Relaxed structures: TaNb2WSe8

In TaNb2WSe8, every Ta atom was replaced by V, Mo or Re. Each began in the structure of TaNb2WSe8, and the atoms and the lattice relaxed within its symmetry.

ReNb2WSe8 (P-6m2), unstable to distortion according to a learned potential, relaxed in rev-vdW-DF2 (VASP):
{"group": "P-6m2", "cell": {"a": 3.391, "c": 25.392}, "sites": [["Nb", "2h", "1/3", "2/3", 0.2461], ["Re", "1e", "2/3", "1/3", 0], ["Se", "2h", "1/3", "2/3", 0.0631], ["Se", "2h", "1/3", "2/3", 0.4348], ["Se", "2i", "2/3", "1/3", 0.1788], ["Se", "2i", "2/3", "1/3", 0.3128], ["W", "1f", "2/3", "1/3", 0.5]]}
